Relaxed structures: BiGaO2S

In BiGaO2S, every Bi atom was replaced by P, As or La. Each began in the structure of BiGaO2S, and the atoms and the lattice relaxed within its symmetry.

BiGaO2S (P4mm), relaxed in HSE06+D3 (VASP):
{"group": "P4mm", "cell": {"a": 3.763, "c": 5.615}, "sites": [["Bi", "1a", 0, 0, 0.0054], ["Ga", "1b", 0.5, 0.5, 0.3724], ["O", "2c", 0, 0.5, 0.2513], ["S", "1b", 0.5, 0.5, 0.7683]]}

BiGaO2S (P4mm), relaxed in rVV10 (our DFT code):
{"group": "P4mm", "cell": {"a": 3.836, "c": 5.739}, "sites": [["Bi", "1a", 0, 0, 0.0048], ["Ga", "1b", 0.5, 0.5, 0.3753], ["O", "2c", 0, 0.5, 0.2508], ["S", "1b", 0.5, 0.5, 0.7669]]}

BiGaO2S (P4mm), relaxed in r2SCAN+D3(BJ) (our DFT code):
{"group": "P4mm", "cell": {"a": 3.77, "c": 5.609}, "sites": [["Bi", "1a", 0, 0, 0.0044], ["Ga", "1b", 0.5, 0.5, 0.3715], ["O", "2c", 0, 0.5, 0.2525], ["S", "1b", 0.5, 0.5, 0.7678]]}

BiGaO2S (P4mm), relaxed in r2SCAN+rVV10 (VASP):
{"group": "P4mm", "cell": {"a": 3.778, "c": 5.61}, "sites": [["Bi", "1a", 0, 0, 0.0036], ["Ga", "1b", 0.5, 0.5, 0.3717], ["O", "2c", 0, 0.5, 0.2525], ["S", "1b", 0.5, 0.5, 0.7684]]}

PGaO2S (P4mm), unstable to distortion according to a learned potential, relaxed in rVV10 (our DFT code):
{"group": "P4mm", "cell": {"a": 3.587, "c": 5.556}, "sites": [["Ga", "1b", 0.5, 0.5, 0.386], ["O", "2c", 0, 0.5, 0.2244], ["P", "1a", 0, 0, 0.0337], ["S", "1b", 0.5, 0.5, 0.7801]]}

PGaO2S (P4mm), unstable to distortion according to a learned potential, relaxed in r2SCAN+D3(BJ) (our DFT code):
{"group": "P4mm", "cell": {"a": 3.517, "c": 5.421}, "sites": [["Ga", "1b", 0.5, 0.5, 0.3836], ["O", "2c", 0, 0.5, 0.2256], ["P", "1a", 0, 0, 0.031], ["S", "1b", 0.5, 0.5, 0.7828]]}

PGaO2S (P4mm), unstable to distortion according to a learned potential, relaxed in r2SCAN+rVV10 (VASP):
{"group": "P4mm", "cell": {"a": 3.523, "c": 5.433}, "sites": [["Ga", "1b", 0.5, 0.5, 0.3843], ["O", "2c", 0, 0.5, 0.2249], ["P", "1a", 0, 0, 0.0316], ["S", "1b", 0.5, 0.5, 0.7827]]}

AsGaO2S (P4mm), unstable to distortion according to a learned potential, relaxed in HSE06+D3 (VASP):
{"group": "P4mm", "cell": {"a": 3.577, "c": 5.452}, "sites": [["As", "1a", 0, 0, 0.0232], ["Ga", "1b", 0.5, 0.5, 0.3804], ["O", "2c", 0, 0.5, 0.2321], ["S", "1b", 0.5, 0.5, 0.7807]]}

AsGaO2S (P4mm), unstable to distortion according to a learned potential, relaxed in rVV10 (our DFT code):
{"group": "P4mm", "cell": {"a": 3.663, "c": 5.585}, "sites": [["As", "1a", 0, 0, 0.0225], ["Ga", "1b", 0.5, 0.5, 0.3813], ["O", "2c", 0, 0.5, 0.2335], ["S", "1b", 0.5, 0.5, 0.7778]]}

AsGaO2S (P4mm), unstable to distortion according to a learned potential, relaxed in r2SCAN+D3(BJ) (our DFT code):
{"group": "P4mm", "cell": {"a": 3.591, "c": 5.453}, "sites": [["As", "1a", 0, 0, 0.0214], ["Ga", "1b", 0.5, 0.5, 0.3785], ["O", "2c", 0, 0.5, 0.2344], ["S", "1b", 0.5, 0.5, 0.7798]]}

AsGaO2S (P4mm), unstable to distortion according to a learned potential, relaxed in r2SCAN+rVV10 (VASP):
{"group": "P4mm", "cell": {"a": 3.595, "c": 5.467}, "sites": [["As", "1a", 0, 0, 0.0215], ["Ga", "1b", 0.5, 0.5, 0.3798], ["O", "2c", 0, 0.5, 0.2336], ["S", "1b", 0.5, 0.5, 0.78]]}

LaGaO2S (P4mm), relaxed in rVV10 (our DFT code):
{"group": "P4mm", "cell": {"a": 3.907, "c": 5.725}, "sites": [["Ga", "1b", 0.5, 0.5, 0.3706], ["La", "1a", 0, 0, 0.003], ["O", "2c", 0, 0.5, 0.2544], ["S", "1b", 0.5, 0.5, 0.7663]]}

LaGaO2S (P4mm), relaxed in r2SCAN+D3(BJ) (our DFT code):
{"group": "P4mm", "cell": {"a": 3.846, "c": 5.631}, "sites": [["Ga", "1b", 0.5, 0.5, 0.3663], ["La", "1a", 0, 0, 0.0017], ["O", "2c", 0, 0.5, 0.2579], ["S", "1b", 0.5, 0.5, 0.7649]]}

LaGaO2S (P4mm), relaxed in r2SCAN+rVV10 (VASP):
{"group": "P4mm", "cell": {"a": 3.852, "c": 5.629}, "sites": [["Ga", "1b", 0.5, 0.5, 0.3666], ["La", "1a", 0, 0, 0.0021], ["O", "2c", 0, 0.5, 0.2572], ["S", "1b", 0.5, 0.5, 0.7655]]}
